Magnetic moments of CaFe2Ge2O8 (P-3)

The starting structure is that of BaAl2Si2O8 (P-3), with Al replaced by Fe, Si replaced by Ge, and Ba replaced by Ca.

Method
VASP relaxed the atoms and the lattice in PBE+U, with PBE PAW potentials (O, Ca_pv, Fe_pv, Ge_d), a 520 eV cutoff, Gaussian smearing of 0.05 eV, U = 5.3 eV on Fe d and 5×5×3 k-points along the computed cell's own vectors. r2SCAN was run once at that geometry, with no U, from the same starting spins. The spins are collinear and spin–orbit coupling is left out, so no moment has an orbital part. An atom's moment is the part within a sphere round it, so the atoms' moments needn't add up to the cell's. In a test, such moments on V to Ni lay typically 0.2 to 0.4 μB from measured ordered moments. In a test, a search of spin orders like the one below ended with antiparallel spins for three in four known antiferromagnets, and with parallel ones for seven in eight ferromagnets.

Computing times, on virtual CPUs of a shared server
Method | k-points | Work | Runs | Total CPU time
PBE+U (VASP) | 5×5×3 | 1 cell of 13 atoms, relaxed | 7 | 93 min
r2SCAN (VASP) | 5×5×3 | 1 cell of 13 atoms, fixed geometry | 1 | 11 min
A total includes any relaxation, mostly from another method's geometry, and further runs for band edges, spin states, other properties or references, whose cells and meshes can differ.

The PBE+U formation energy is against the pure elements, each relaxed by the same method but with no U on Fe. It includes the fitted corrections of Wang et al. (2021) that the Materials Project uses: −0.687 eV for each O and −2.256 eV for each Fe. In a test on known compounds, such values lay typically 0.05 eV per atom from measured enthalpies, and over 0.18 in one case of ten. It doesn't show whether the crystal is stable against other compounds.

Structure
The crystal is trigonal (P-3). Its 13-atom cell in POSCAR format:
CaFe2Ge2O8
1.0
5.4239 0 0
-2.7119 4.6972 0
0 0 7.7031
O Ca Fe Ge
8 1 2 2
Direct
0.6667 0.3333 0.4888
0.3333 0.6667 0.5112
0.6297 0.9868 0.8169
0.357 0.3703 0.8169
0.0132 0.643 0.8169
0.3703 0.0132 0.1831
0.643 0.6297 0.1831
0.9868 0.357 0.1831
0 0 0
0.6667 0.3333 0.7247
0.3333 0.6667 0.2753
0.6667 0.3333 0.2634
0.3333 0.6667 0.7366

Spin moments in μB, in the same order of atoms:
PBE+U: 0.16 −0.16 0.10 0.10 0.10 −0.10 −0.10 −0.10 0.00 4.24 −4.24 0.00 0.00
r2SCAN: 0.21 −0.21 0.14 0.14 0.14 −0.14 −0.14 −0.14 0.00 4.04 −4.04 0.00 0.00

Results
Property | Method and value
Net spin moment of the 13-atom cell | PBE+U gives 0.00 μB, r2SCAN gives 0.00 μB
Formation energy | PBE+U gives −2.171 eV/atom
Volume | PBE+U gives 15.10 Å³ per atom

In PBE+U the state given has antiparallel spins that cancel, and a gap at the computed k-points. Its spins started with sizes of 5 μB on Fe. The crystal was first relaxed from a start with parallel spins, and two other patterns of signs were then tried at that geometry. The lower lay 2 meV per atom of Fe below the first state, so it was relaxed in its turn and is the one given. The first had parallel spins, with a net moment of 10.00 μB for this cell. So small a difference leaves the true order open. The relaxation kept the symmetry of the atoms and their starting spins. Any distortions of under 0.02 Å were then averaged out.